Relaxed structures: HfZrNbN3

In HfZrNbN3, a fraction x of the Hf atoms was replaced by Ti. Every composition used one cell of 12 atoms with 2 of these sites, and the atoms and the lattice relaxed.

HfZrNbN3 (Fmm2), relaxed in PBEsol (GPAW):
{"group": "Fmm2", "cell": {"a": 4.474, "b": 4.475, "c": 13.453}, "sites": [["Hf", "4a", 0, 0, 0.8301], ["N", "4a", 0, 0, 0.3335], ["N", "4a", 0, 0, 0.669], ["N", "4a", 0, 0, 0.9971], ["Nb", "4a", 0, 0, 0.1644], ["Zr", "4a", 0, 0, 0.5059]]}
